Relaxed structures: SrAg3Ga9

One point defect at a time was put into SrAg3Ga9: Ga vacancy (10-fold site); Ga vacancy (5-fold site). The perfect cell has 26 atoms. Its lattice was held, and the atoms relaxed.

SrAg3Ga9 (P-1), relaxed in PBEsol:
{"group": "P-1", "cell": {"a": 5.687, "b": 7.028, "c": 7.094, "alpha": 81.2, "beta": 66.37, "gamma": 67.58}, "sites": [["Ag", "1b", 0, 0, 0.5], ["Ag", "1e", 0.5, 0.5, 0], ["Ag", "1f", 0.5, 0, 0.5], ["Ga", "1c", 0, 0.5, 0], ["Ga", "2i", 0.0036, 0.6451, 0.3584], ["Ga", "2i", 0.2906, 0.2128, 0.2129], ["Ga", "2i", 0.358, 0.6457, 0.6419], ["Ga", "2i", 0.4988, 0.7853, 0.2141], ["Sr", "1a", 0, 0, 0]]}

A neutral Ga vacancy (10-fold site) in SrAg3Ga9 (P-1), 26-atom cell, relaxed in PBEsol:
25
Lattice="2.8436 -6.4994 0.0215 2.9573 0 6.5189 -8.417 0 6.4327" pbc="T T T"
Ga 2.746 -4.245 2.313
Ga -0.085 -2.273 2.315
Ag 1.26 -0.008 3.15
Ag -1.146 -6.491 3.347
Ga 0.199 -4.226 4.182
Ga -2.633 -2.254 4.184
Ga 2.796 -2.31 4.154
Ga 2.773 -5.172 5.027
Ga -2.675 -5.011 5.045
Ga -0.078 -1.422 4.995
Ga -5.543 -1.354 5.074
Ag -4.152 -3.25 6.465
Ag 1.535 -3.25 6.508
Sr 0.107 -6.488 6.596
Ag -1.277 -3.198 6.641
Ga -2.76 -5.146 7.857
Ga -5.628 -1.488 7.885
Ga 3.149 -5.077 8.021
Ga 0.298 -1.327 7.989
Ga -2.602 -2.296 8.837
Ga 0.275 -4.189 8.862
Ga -4.095 0 9.714
Ga -2.744 -4.204 10.612
Ag -4.069 -3.302 12.808
Sr -5.453 -0.011 12.853

A neutral Ga vacancy (10-fold site) in SrAg3Ga9 (P-1), 26-atom cell, relaxed in r2SCAN:
25
Lattice="2.8981 -6.5046 0.0248 3.0213 0 6.5399 -8.5712 0 6.4408" pbc="T T T"
Ga 2.734 -4.213 2.302
Ga -0.135 -2.28 2.325
Ag 4.129 -6.5 3.1
Ag -4.006 -0.005 3.415
Ga 2.8 -2.278 4.133
Ga 0.258 -4.225 4.19
Ga -2.611 -2.291 4.213
Ga 2.829 -5.147 4.977
Ga -0.07 -1.435 4.972
Ga -2.735 -5.023 5.07
Ga -5.657 -1.362 5.075
Ag -4.224 -3.252 6.478
Ag 1.572 -3.252 6.528
Sr 0.156 -6.495 6.625
Ag -1.277 -3.192 6.695
Ga -2.791 -5.143 7.881
Ga -5.713 -1.481 7.886
Ga 3.214 -5.07 8.083
Ga 0.315 -1.357 8.078
Ga 0.345 -4.227 8.922
Ga -2.605 -2.276 8.896
Ga -4.162 0 9.736
Ga -2.822 -4.229 10.6
Ag -4.15 -3.312 12.801
Sr -5.583 -0.01 12.871
